Relaxed structures: Ti2NbC

Films of Ti2NbC were cut with (010), (100) or (110) faces. Each has the bulk's composition, and bare surfaces. Indices refer to the conventional cell of the ordered crystal (C2/m). The in-plane lattice was held at the bulk's, and all atoms relaxed.

Ti2NbC (C2/m), relaxed in PBEsol:
{"group": "C2/m", "cell": {"a": 5.086, "b": 3.029, "c": 7.425, "beta": 103.87}, "sites": [["C", "2c", 0, 0, 0.5], ["Nb", "2a", 0, 0, 0], ["Ti", "4i", 0.1085, 0.5, 0.3356]]}

The (010) surface of Ti2NbC (C2/m), 10.6 Å film, relaxed in r2SCAN:
28
Lattice="7.5115 -0.0019 0 -1.2337 4.9773 0 0 0 22.0875" pbc="T T F"
C 3.139 2.488 6.445
Ti 2.311 0.668 6.526
Ti 3.966 4.308 6.526
Nb -0.617 2.489 6.816
C 3.756 -0.001 7.865
Nb 0 0 8.004
Ti 4.518 1.964 7.969
Ti 1.76 3.012 7.969
Ti 2.419 0.543 9.493
Nb -0.617 2.489 9.538
C 3.139 2.488 9.509
Ti 3.859 4.432 9.493
Nb 0 0 11.044
C 3.756 -0.001 11.044
Ti 4.489 1.947 11.044
Ti 1.788 3.029 11.044
Nb -0.617 2.489 12.549
Ti 2.419 0.543 12.595
C 3.139 2.488 12.579
Ti 3.859 4.432 12.595
Nb 0 0 14.083
Ti 4.518 1.964 14.119
Ti 1.76 3.012 14.119
C 3.756 -0.001 14.223
Nb -0.617 2.489 15.271
Ti 2.311 0.668 15.561
C 3.139 2.488 15.643
Ti 3.966 4.308 15.561

The (010) surface of Ti2NbC (C2/m), 10.6 Å film, relaxed in PBEsol:
28
Lattice="7.4251 -0.0008 0 -1.2188 4.9382 0 0 0 22.0875" pbc="T T F"
C 3.103 2.469 6.483
Ti 2.284 0.649 6.563
Ti 3.922 4.289 6.563
Nb -0.609 2.469 6.865
C 3.713 0 7.904
Nb 0 0 8.044
Ti 4.471 1.95 7.999
Ti 1.735 2.987 7.999
Ti 2.383 0.536 9.508
C 3.103 2.469 9.521
Ti 3.823 4.401 9.508
Nb -0.609 2.469 9.567
Nb 0 0 11.044
C 3.713 0 11.044
Ti 4.446 1.936 11.044
Ti 1.76 3.001 11.044
Nb -0.609 2.469 12.52
Ti 2.383 0.536 12.579
C 3.103 2.469 12.566
Ti 3.823 4.401 12.579
Nb 0 0 14.043
Ti 4.471 1.95 14.089
Ti 1.735 2.987 14.089
C 3.713 0 14.183
Nb -0.609 2.469 15.222
Ti 2.284 0.649 15.525
Ti 3.922 4.289 15.525
C 3.103 2.469 15.605

The (100) surface of Ti2NbC (C2/m), 9.9 Å film, relaxed in r2SCAN:
16
Lattice="3.0574 0 0 0 7.5115 0 0 0 21.4785" pbc="T T F"
Ti 0 4.539 6.552
C 1.529 3.159 6.828
Ti 0 1.864 7.479
Nb 1.529 6.756 7.532
Ti 1.529 3.867 8.9
C 0 2.508 9.466
Nb 0 6.214 9.647
Ti 1.529 1.195 10.026
Ti 0 3.236 11.453
Nb 1.529 5.728 11.831
C 1.529 1.922 12.012
Ti 0 0.564 12.578
Nb 0 5.186 13.946
Ti 1.529 2.567 13.999
C 0 1.272 14.651
Ti 1.529 7.403 14.927

The (100) surface of Ti2NbC (C2/m), 9.9 Å film, relaxed in PBEsol:
16
Lattice="3.0288 0 0 0 7.4251 0 0 0 21.4785" pbc="T T F"
Ti 0 4.51 6.614
C 1.514 3.122 6.861
Ti 0 1.831 7.503
Nb 1.514 6.693 7.53
Ti 1.514 3.833 8.919
C 0 2.479 9.475
Nb 0 6.144 9.648
Ti 1.514 1.172 10.035
Ti 0 3.207 11.443
Nb 1.514 5.66 11.83
C 1.514 1.9 12.003
Ti 0 0.546 12.56
Nb 0 5.112 13.948
Ti 1.514 2.548 13.975
C 0 1.257 14.618
Ti 1.514 7.295 14.865

The (110) surface of Ti2NbC (C2/m), 10.3 Å film, relaxed in r2SCAN:
16
Lattice="2.9851 0.0027 0 -1.4379 7.3477 0 0 0 22.768" pbc="T T F"
Ti 0.881 2.173 6.613
C -0.618 3.329 7.341
Nb -0.569 7.03 7.796
Ti 0.868 4.365 8.414
Ti 2.375 1.913 9.058
C 0.911 3.033 10.058
Nb 1.493 6.662 10.14
Ti -0.556 4.056 11.1
Ti 0.963 1.644 11.668
Nb 0.46 6.39 12.628
C -0.504 2.668 12.71
Ti 1.016 3.79 13.71
Ti 2.523 1.339 14.354
Nb -0.463 6.019 14.972
C 1.025 2.372 15.427
Ti -0.474 3.528 16.155

The (110) surface of Ti2NbC (C2/m), 10.3 Å film, relaxed in PBEsol:
16
Lattice="2.96 0.0004 0 -1.4314 7.2657 0 0 0 22.768" pbc="T T F"
Ti 0.862 2.11 6.649
C -0.621 3.275 7.372
Nb -0.545 6.924 7.815
Ti 0.855 4.311 8.43
Ti 2.354 1.876 9.076
C 0.899 2.99 10.067
Nb 1.488 6.578 10.145
Ti -0.555 4.018 11.099
Ti 0.954 1.618 11.669
Nb 0.44 6.324 12.623
C -0.5 2.646 12.701
Ti 1.005 3.761 13.692
Ti 2.504 1.326 14.338
Nb -0.488 5.978 14.953
C 1.02 2.361 15.396
Ti -0.463 3.526 16.119
